Relaxed structures: HfZn8

Films of HfZn8 were cut with (100) or (110) faces. Each has the bulk's composition, and bare surfaces. Indices refer to the conventional cell of the ordered crystal (I4/mmm). On the cubic axes of the simpler crystal in which Zn and Hf aren't told apart, (100) is of the type {110} and (110) is of the type {100}. The in-plane lattice was held at the bulk's, and all atoms relaxed.

HfZn8 (I4/mmm), relaxed in r2SCAN+SOC (our DFT code):
{"group": "I4/mmm", "cell": {"a": 8.286, "c": 3.918}, "sites": [["Hf", "2a", 0, 0, 0], ["Zn", "8h", 0.177, 0.177, 0.5], ["Zn", "8i", 0, 0.3403, 0]]}

HfZn8 (I4/mmm), relaxed in vdW-DF-C09 (SIESTA):
{"group": "I4/mmm", "cell": {"a": 8.201, "c": 3.893}, "sites": [["Hf", "2a", 0, 0, 0], ["Zn", "8h", 0.1761, 0.1761, 0.5], ["Zn", "8i", 0, 0.3392, 0]]}

The (100) surface of HfZn8 (I4/mmm), 8.3 Å film, relaxed in r2SCAN (our DFT code):
18
Lattice="8.2896 0 0 0 3.9181 0 0 0 20.0371" pbc="T T F"
Zn 0 0 6.502
Zn 2.717 0 6.757
Zn 5.573 0 6.757
Zn 1.318 1.959 7.544
Zn 6.972 1.959 7.544
Hf 4.145 1.959 8.117
Zn 0 0 9.136
Zn 2.706 0 9.573
Zn 5.584 0 9.573
Zn 1.439 1.959 10.464
Zn 6.85 1.959 10.464
Zn 4.145 1.959 10.901
Hf 0 0 11.92
Zn 2.827 0 12.493
Zn 5.463 0 12.493
Zn 1.428 1.959 13.281
Zn 6.862 1.959 13.281
Zn 4.145 1.959 13.535

The (100) surface of HfZn8 (I4/mmm), 8.3 Å film, relaxed in PBEsol (our DFT code):
18
Lattice="8.25 0 0 0 3.8954 0 0 0 20.0371" pbc="T T F"
Zn 0 0 6.517
Zn 2.706 0 6.752
Zn 5.544 0 6.752
Zn 1.314 1.948 7.603
Zn 6.936 1.948 7.603
Hf 4.125 1.948 8.114
Zn 0 0 9.157
Zn 2.688 0 9.55
Zn 5.562 0 9.55
Zn 1.437 1.948 10.487
Zn 6.813 1.948 10.487
Zn 4.125 1.948 10.88
Hf 0 0 11.923
Zn 2.811 0 12.434
Zn 5.439 0 12.434
Zn 1.419 1.948 13.285
Zn 6.831 1.948 13.285
Zn 4.125 1.948 13.52

The (100) surface of HfZn8 (I4/mmm), 8.3 Å film, relaxed in r2SCAN+SOC (our DFT code):
18
Lattice="8.2862 0 0 0 3.9185 0 0 0 20.0371" pbc="T T F"
Zn 0 0 6.502
Zn 2.716 0 6.76
Zn 5.571 0 6.76
Zn 1.317 1.959 7.544
Zn 6.969 1.959 7.544
Hf 4.143 1.959 8.119
Zn 0 0 9.136
Zn 2.705 0 9.575
Zn 5.581 0 9.575
Zn 1.438 1.959 10.462
Zn 6.848 1.959 10.462
Zn 4.143 1.959 10.901
Hf 0 0 11.918
Zn 2.826 0 12.493
Zn 5.46 0 12.493
Zn 1.427 1.959 13.277
Zn 6.859 1.959 13.277
Zn 4.143 1.959 13.535

The (100) surface of HfZn8 (I4/mmm), 8.3 Å film, relaxed in vdW-DF-C09 (SIESTA):
18
Lattice="8.2006 0 0 0 3.8937 0 0 0 20.0371" pbc="T T F"
Zn 0 0 6.485
Zn 2.682 0 6.688
Zn 5.518 0 6.688
Zn 1.305 1.947 7.783
Zn 6.895 1.947 7.783
Hf 4.1 1.947 8.085
Zn 0 0 9.189
Zn 2.657 0 9.481
Zn 5.543 0 9.481
Zn 1.443 1.947 10.556
Zn 6.758 1.947 10.556
Zn 4.1 1.947 10.848
Hf 0 0 11.952
Zn 2.795 0 12.254
Zn 5.405 0 12.254
Zn 1.418 1.947 13.349
Zn 6.783 1.947 13.349
Zn 4.1 1.947 13.552

The (110) surface of HfZn8 (I4/mmm), 11.7 Å film, relaxed in r2SCAN (our DFT code):
18
Lattice="6.1804 -0.0019 0 -1.2408 3.7164 0 0 0 22.952" pbc="T T F"
Zn 3.65 1.219 6.481
Zn 1.29 2.496 6.481
Zn 0 0 6.604
Zn 1.968 0.657 8.586
Hf -0.62 1.858 8.553
Zn 2.972 3.057 8.586
Zn 0 0 10.607
Zn 3.673 1.226 10.554
Zn 1.267 2.488 10.554
Zn -0.62 1.858 12.345
Zn 1.887 0.63 12.398
Zn 3.053 3.084 12.398
Hf 0 0 14.399
Zn 3.592 1.199 14.366
Zn 1.348 2.515 14.366
Zn -0.62 1.858 16.348
Zn 1.91 0.638 16.471
Zn 3.03 3.077 16.471

The (110) surface of HfZn8 (I4/mmm), 11.7 Å film, relaxed in PBEsol (our DFT code):
18
Lattice="6.1502 -0.0001 0 -1.2336 3.695 0 0 0 22.952" pbc="T T F"
Zn 3.635 1.214 6.501
Zn 1.281 2.481 6.501
Zn 0 0 6.609
Zn 1.954 0.652 8.603
Hf -0.617 1.847 8.555
Zn 2.962 3.042 8.603
Zn 0 0 10.601
Zn 3.661 1.222 10.557
Zn 1.256 2.473 10.557
Zn 1.873 0.625 12.395
Zn -0.617 1.847 12.351
Zn 3.044 3.07 12.395
Zn 3.579 1.195 14.349
Zn 1.338 2.5 14.349
Hf 0 0 14.397
Zn -0.617 1.847 16.343
Zn 1.898 0.634 16.451
Zn 3.018 3.061 16.451

The (110) surface of HfZn8 (I4/mmm), 11.7 Å film, relaxed in r2SCAN+SOC (our DFT code):
18
Lattice="6.1781 -0.0029 0 -1.2409 3.7168 0 0 0 22.952" pbc="T T F"
Zn 3.649 1.218 6.482
Zn 1.289 2.496 6.482
Zn 0 0 6.607
Zn 1.967 0.657 8.587
Hf -0.62 1.858 8.554
Zn 2.971 3.057 8.587
Zn 0 0 10.607
Zn 3.672 1.226 10.555
Zn 1.265 2.488 10.555
Zn -0.62 1.858 12.345
Zn 1.886 0.63 12.397
Zn 3.051 3.084 12.397
Hf 0 0 14.398
Zn 3.591 1.199 14.365
Zn 1.346 2.515 14.365
Zn -0.62 1.858 16.345
Zn 1.909 0.637 16.47
Zn 3.028 3.077 16.47

The (110) surface of HfZn8 (I4/mmm), 11.7 Å film, relaxed in vdW-DF-C09 (SIESTA):
18
Lattice="6.1168 -0.0103 0 -1.2331 3.6933 0 0 0 22.952" pbc="T T F"
Zn 3.625 1.21 6.538
Zn 1.259 2.473 6.538
Zn 0 0 6.646
Zn 1.939 0.647 8.616
Hf -0.617 1.847 8.58
Zn 2.945 3.036 8.616
Zn 0 0 10.597
Zn 3.641 1.216 10.564
Zn 1.242 2.467 10.564
Zn 1.859 0.621 12.388
Zn -0.617 1.847 12.355
Zn 3.025 3.062 12.388
Zn 3.561 1.189 14.336
Zn 1.322 2.494 14.336
Hf 0 0 14.372
Zn -0.617 1.847 16.306
Zn 1.875 0.626 16.414
Zn 3.008 3.057 16.414
